Relaxed structures: Mo3CrN4

One point defect at a time was put into Mo3CrN4: N vacancy (next to 6 Mo); Mo vacancy (site 1 of 2); O interstitial. The perfect cell has 32 atoms. Its lattice was held, and the atoms relaxed.

A neutral Mo vacancy (site 1 of 2) in Mo3CrN4 (P-3m1), 32-atom cell, spin-polarized, relaxed in PBEsol (doubtful):
{"group": "P3m1", "cell": {"a": 5.621, "c": 10.959}, "sites": [["Cr", "1a", 0, 0, 0.4862], ["Cr", "3d", 0.515, 0.0299, 0.4985], ["Mo", "1a", 0, 0, 0.0155], ["Mo", "1a", 0, 0, 0.7419], ["Mo", "3d", 0.0025, 0.5012, 0.0014], ["Mo", "3d", 0.0027, 0.5014, 0.7416], ["Mo", "3d", 0.5004, 0.0009, 0.2576], ["N", "1b", "1/3", "2/3", 0.1366], ["N", "1b", "1/3", "2/3", 0.3805], ["N", "1c", "2/3", "1/3", 0.6194], ["N", "1c", "2/3", "1/3", 0.8668], ["N", "3d", 0.1664, 0.3329, 0.8658], ["N", "3d", 0.1668, 0.3337, 0.6164], ["N", "3d", 0.3334, 0.1667, 0.131], ["N", "3d", 0.3375, 0.1687, 0.3857]]}

A neutral O interstitial in Mo3CrN4 (P-3m1), 32-atom cell, spin-polarized, relaxed in PBEsol:
{"group": "P3m1", "cell": {"a": 5.621, "c": 10.959}, "sites": [["Cr", "1c", "2/3", "1/3", 0.5035], ["Cr", "3d", 0.1909, 0.3818, 0.5091], ["Mo", "1c", "2/3", "1/3", 0.261], ["Mo", "1c", "2/3", "1/3", 0.7468], ["Mo", "1c", "2/3", "1/3", 0.9998], ["Mo", "3d", 0.1652, 0.3303, 0.7464], ["Mo", "3d", 0.1686, 0.3373, 0.0005], ["Mo", "3d", 0.1722, 0.3444, 0.2514], ["N", "1a", 0, 0, 0.1234], ["N", "1a", 0, 0, 0.3443], ["N", "1b", "1/3", "2/3", 0.6257], ["N", "1b", "1/3", "2/3", 0.866], ["N", "3d", 0.0016, 0.5008, 0.3864], ["N", "3d", 0.3328, 0.1664, 0.8711], ["N", "3d", 0.3427, 0.1714, 0.624], ["N", "3d", 0.5025, 0.005, 0.132], ["O", "1a", 0, 0, 0.4663]]}
